Relaxed structures: Ru2NiCuAl2

One point defect at a time was put into Ru2NiCuAl2: Ni-on-Al antisite (8-fold site); Ni-on-Cu antisite. The perfect cell has 24 atoms. Its lattice was held, and the atoms relaxed.

Ru2NiCuAl2 (P4mm), relaxed in r2SCAN+rVV10:
{"group": "P4mm", "cell": {"a": 2.945, "c": 8.603}, "sites": [["Al", "1a", 0, 0, 0.0002], ["Al", "1a", 0, 0, 0.3455], ["Cu", "1a", 0, 0, 0.6538], ["Ni", "1b", 0.5, 0.5, 0.5025], ["Ru", "1b", 0.5, 0.5, 0.174], ["Ru", "1b", 0.5, 0.5, 0.824]]}

A neutral Ni-on-Al antisite (8-fold site) in Ru2NiCuAl2 (P4mm), 24-atom cell, relaxed in r2SCAN:
{"group": "I4mm", "cell": {"a": 5.904, "c": 17.249}, "sites": [["Al", "2a", 0, 0, 0.3294], ["Al", "2a", 0, 0, 0.4956], ["Al", "2a", 0, 0, 0.8263], ["Al", "4b", 0, 0.5, 0.328], ["Al", "4b", 0, 0.5, 0.4997], ["Cu", "2a", 0, 0, 0.1672], ["Cu", "2a", 0, 0, 0.6764], ["Cu", "4b", 0, 0.5, 0.173], ["Ni", "2a", 0, 0, 0.0058], ["Ni", "8c", 0.2444, 0.2444, 0.249], ["Ru", "8c", 0.2438, 0.2438, 0.5864], ["Ru", "8c", 0.2458, 0.2458, 0.9142]]}

A neutral Ni-on-Al antisite (8-fold site) in Ru2NiCuAl2 (P4mm), 24-atom cell, relaxed in PBEsol:
{"group": "I4mm", "cell": {"a": 5.892, "c": 17.194}, "sites": [["Al", "2a", 0, 0, 0.3293], ["Al", "2a", 0, 0, 0.4957], ["Al", "2a", 0, 0, 0.8256], ["Al", "4b", 0, 0.5, 0.0001], ["Al", "4b", 0, 0.5, 0.3274], ["Cu", "2a", 0, 0, 0.1666], ["Cu", "2a", 0, 0, 0.6766], ["Cu", "4b", 0, 0.5, 0.173], ["Ni", "2a", 0, 0, 0.0063], ["Ni", "8c", 0.2437, 0.2437, 0.2486], ["Ru", "8c", 0.2434, 0.2434, 0.5868], ["Ru", "8c", 0.2453, 0.2453, 0.9143]]}

A neutral Ni-on-Al antisite (8-fold site) in Ru2NiCuAl2 (P4mm), 24-atom cell, relaxed in r2SCAN+rVV10:
{"group": "I4mm", "cell": {"a": 5.891, "c": 17.206}, "sites": [["Al", "2a", 0, 0, 0.329], ["Al", "2a", 0, 0, 0.496], ["Al", "2a", 0, 0, 0.8261], ["Al", "4b", 0, 0.5, 0.3277], ["Al", "4b", 0, 0.5, 0.4998], ["Cu", "2a", 0, 0, 0.1677], ["Cu", "2a", 0, 0, 0.676], ["Cu", "4b", 0, 0.5, 0.1731], ["Ni", "2a", 0, 0, 0.0056], ["Ni", "8c", 0.2449, 0.2449, 0.2487], ["Ru", "8c", 0.2445, 0.2445, 0.5867], ["Ru", "8c", 0.2459, 0.2459, 0.9142]]}

A neutral Ni-on-Cu antisite in Ru2NiCuAl2 (P4mm), 24-atom cell, relaxed in r2SCAN:
{"group": "I4mm", "cell": {"a": 5.904, "c": 17.249}, "sites": [["Al", "2a", 0, 0, 0.3269], ["Al", "2a", 0, 0, 0.4988], ["Al", "2a", 0, 0, 0.8272], ["Al", "2a", 0, 0, 0.9995], ["Al", "4b", 0, 0.5, 0], ["Al", "4b", 0, 0.5, 0.3275], ["Cu", "2a", 0, 0, 0.674], ["Cu", "4b", 0, 0.5, 0.1736], ["Ni", "2a", 0, 0, 0.1688], ["Ni", "8c", 0.2469, 0.2469, 0.2486], ["Ru", "8c", 0.2482, 0.2482, 0.089], ["Ru", "8c", 0.2499, 0.2499, 0.9131]]}

A neutral Ni-on-Cu antisite in Ru2NiCuAl2 (P4mm), 24-atom cell, relaxed in PBEsol:
{"group": "I4mm", "cell": {"a": 5.892, "c": 17.194}, "sites": [["Al", "2a", 0, 0, 0.3263], ["Al", "2a", 0, 0, 0.4994], ["Al", "2a", 0, 0, 0.8268], ["Al", "2a", 0, 0, 0.9998], ["Al", "4b", 0, 0.5, 0.0004], ["Al", "4b", 0, 0.5, 0.327], ["Cu", "2a", 0, 0, 0.6739], ["Cu", "4b", 0, 0.5, 0.1735], ["Ni", "2a", 0, 0, 0.1691], ["Ni", "8c", 0.2473, 0.2473, 0.2483], ["Ru", "8c", 0.2483, 0.2483, 0.0893], ["Ru", "8c", 0.25, 0.25, 0.4131]]}

A neutral Ni-on-Cu antisite in Ru2NiCuAl2 (P4mm), 24-atom cell, relaxed in r2SCAN+rVV10:
{"group": "I4mm", "cell": {"a": 5.891, "c": 17.206}, "sites": [["Al", "2a", 0, 0, 0.3266], ["Al", "2a", 0, 0, 0.499], ["Al", "2a", 0, 0, 0.8271], ["Al", "2a", 0, 0, 0.9995], ["Al", "4b", 0, 0.5, 0.0002], ["Al", "4b", 0, 0.5, 0.3273], ["Cu", "2a", 0, 0, 0.6739], ["Cu", "4b", 0, 0.5, 0.1737], ["Ni", "2a", 0, 0, 0.1691], ["Ni", "8c", 0.2473, 0.2473, 0.2483], ["Ru", "8c", 0.2481, 0.2481, 0.0892], ["Ru", "8c", 0.25, 0.25, 0.413]]}
